Relaxed structures: TiTaMo2

Films of TiTaMo2 with (110) faces were cut to different thicknesses. Each has the bulk's composition, and bare surfaces. The in-plane lattice was held at the bulk's, and all atoms relaxed.

The (110) surface of TiTaMo2 (P4mm), 4.4 Å film, relaxed in r2SCAN:
8
Lattice="6.5612 0 0 0 4.4653 0 0 0 15.2206" pbc="T T F"
Mo 1.738 0 6.589
Ti 4.792 0 6.598
Ta 0.104 2.233 6.65
Mo 3.208 2.233 6.607
Ta 0.104 0 8.571
Mo 3.208 0 8.614
Mo 1.738 2.233 8.632
Ti 4.792 2.233 8.623

The (110) surface of TiTaMo2 (P4mm), 4.4 Å film, relaxed in PBEsol:
8
Lattice="6.4683 0 0 0 4.4411 0 0 0 15.2206" pbc="T T F"
Mo 1.693 0 6.598
Ti 4.757 0 6.575
Ta 0.075 2.221 6.614
Mo 3.178 2.221 6.613
Ta 0.075 0 8.607
Mo 3.178 0 8.608
Mo 1.693 2.221 8.623
Ti 4.757 2.221 8.646

The (110) surface of TiTaMo2 (P4mm), 6.7 Å film, relaxed in r2SCAN:
12
Lattice="6.5612 0 0 0 4.4653 0 0 0 17.4411" pbc="T T F"
Ti 4.838 0 6.532
Ta 0.102 2.233 6.521
Mo 1.721 0 6.568
Mo 3.185 2.233 6.563
Ta 0.025 0 8.721
Mo 3.251 0 8.721
Mo 1.679 2.233 8.721
Ti 4.88 2.233 8.721
Mo 1.721 0 10.873
Ti 4.838 0 10.909
Ta 0.102 2.233 10.92
Mo 3.185 2.233 10.879

The (110) surface of TiTaMo2 (P4mm), 6.7 Å film, relaxed in PBEsol:
12
Lattice="6.4683 0 0 0 4.4411 0 0 0 17.4411" pbc="T T F"
Ti 4.777 0 6.536
Ta 0.082 2.221 6.52
Mo 1.689 0 6.581
Mo 3.158 2.221 6.578
Ta 0.018 0 8.721
Mo 3.215 0 8.721
Mo 1.647 2.221 8.721
Ti 4.816 2.221 8.721
Mo 1.689 0 10.86
Ti 4.777 0 10.905
Ta 0.082 2.221 10.921
Mo 3.158 2.221 10.863

The (110) surface of TiTaMo2 (P4mm), 8.9 Å film, relaxed in r2SCAN:
16
Lattice="6.5612 0 0 0 4.4653 0 0 0 19.6617" pbc="T T F"
Mo 1.733 0 6.56
Ti 4.822 0 6.586
Ta 0.116 2.233 6.582
Mo 3.169 2.233 6.579
Ta 0.035 0 8.68
Mo 3.234 0 8.698
Mo 1.702 2.233 8.705
Ti 4.872 2.233 8.694
Mo 1.702 0 10.957
Ti 4.872 0 10.968
Ta 0.035 2.233 10.981
Mo 3.234 2.233 10.964
Ta 0.116 0 13.079
Mo 3.169 0 13.083
Mo 1.733 2.233 13.101
Ti 4.822 2.233 13.076

The (110) surface of TiTaMo2 (P4mm), 8.9 Å film, relaxed in PBEsol:
16
Lattice="6.4683 0 0 0 4.4411 0 0 0 19.6617" pbc="T T F"
Mo 1.698 0 6.582
Ti 4.765 0 6.584
Ta 0.099 2.221 6.576
Mo 3.143 2.221 6.599
Ta 0.025 0 8.691
Mo 3.199 0 8.707
Mo 1.668 2.221 8.714
Ti 4.807 2.221 8.699
Mo 1.668 0 10.948
Ti 4.807 0 10.963
Ta 0.025 2.221 10.97
Mo 3.199 2.221 10.954
Ta 0.099 0 13.086
Mo 3.143 0 13.063
Mo 1.698 2.221 13.08
Ti 4.765 2.221 13.078

The (110) surface of TiTaMo2 (P4mm), 11.1 Å film, relaxed in r2SCAN:
20
Lattice="6.5612 0 0 0 4.4653 0 0 0 21.8823" pbc="T T F"
Mo 1.735 0 6.551
Ti 4.823 0 6.565
Ta 0.113 2.233 6.566
Mo 3.172 2.233 6.566
Ta 0.04 0 8.686
Mo 3.227 0 8.701
Mo 1.702 2.233 8.703
Ti 4.868 2.233 8.707
Mo 1.713 0 10.941
Ti 4.872 0 10.941
Ta 0.047 2.233 10.941
Mo 3.219 2.233 10.941
Ta 0.04 0 13.197
Mo 3.227 0 13.182
Mo 1.702 2.233 13.179
Ti 4.868 2.233 13.175
Mo 1.735 0 15.331
Ti 4.823 0 15.317
Ta 0.113 2.233 15.317
Mo 3.172 2.233 15.316

The (110) surface of TiTaMo2 (P4mm), 11.1 Å film, relaxed in PBEsol:
20
Lattice="6.4683 0 0 0 4.4411 0 0 0 21.8823" pbc="T T F"
Mo 1.698 0 6.578
Ti 4.767 0 6.569
Ta 0.095 2.221 6.566
Mo 3.147 2.221 6.59
Ta 0.031 0 8.701
Mo 3.193 0 8.713
Mo 1.67 2.221 8.717
Ti 4.804 2.221 8.716
Mo 1.679 0 10.941
Ti 4.803 0 10.941
Ta 0.034 2.221 10.941
Mo 3.188 2.221 10.941
Ta 0.031 0 13.182
Mo 3.193 0 13.169
Mo 1.67 2.221 13.165
Ti 4.804 2.221 13.166
Mo 1.698 0 15.305
Ti 4.767 0 15.313
Ta 0.095 2.221 15.316
Mo 3.147 2.221 15.292
